Trigonal NbMoAlC from first principles

NbMoAlC was derived from NbVAlC (P-3m1) by replacing V by Mo.

How was it computed?
Quantum ESPRESSO relaxed the cell in PBEsol, with GBRV 1.5 ultrasoft PBEsol pseudopotentials, cutoffs of 50 Ry for the orbitals and 400 Ry for the density, and Gaussian smearing of 0.1 eV. A copy was also relaxed with the machine-learned potential PET-OMat-S.

Computing times, on virtual CPUs of a shared server
Method | k-points | One run
PBEsol (Quantum ESPRESSO) | 15×15×3 | 66 s on 6 CPUs
rSCAN (VASP) | 15×15×3 | not given
PET-OMat-S | n/a | under 1 s on 1 CPU
One run is the wall time to compute the 8-atom cell from scratch, at fixed geometry with those k-points, plus any analysis of its bands, orbitals and charges, which differs between methods.

The density of states is a broadened average over interpolated bands, and can be 20% or more from the value at the Fermi level itself. The formation energy's elemental references include diamond-cubic C.

Where are the atoms?
The crystal is trigonal (P-3m1). Its primitive cell in fractional coordinates:
a, b, c = 3.047, 3.047, 13.563 Å; α, β, γ = 90°, 90°, 120°
C 0 0 0.5
C 0 0 0
Al 0.6667 0.3333 0.758
Al 0.3333 0.6667 0.242
Mo 0.3333 0.6667 0.9142
Mo 0.6667 0.3333 0.0858
Nb 0.6667 0.3333 0.4077
Nb 0.3333 0.6667 0.5923

What does the calculation predict?
Property | PBEsol | PET-OMat-S
Formation energy (eV/atom) | −0.408 | −0.365
Volume per atom (Å³) | 13.63 | 14.12
Bulk modulus (GPa) | n/a | 172
Density of states at E_F (states/eV per atom) | 0.38 | n/a

It has no band gap in PBEsol, and the states at the Fermi level are mainly Nb d and Mo d.

What is known of its stability?
At 0 K, PET-OMat-S finds no imaginary vibration in a supercell of 32 atoms.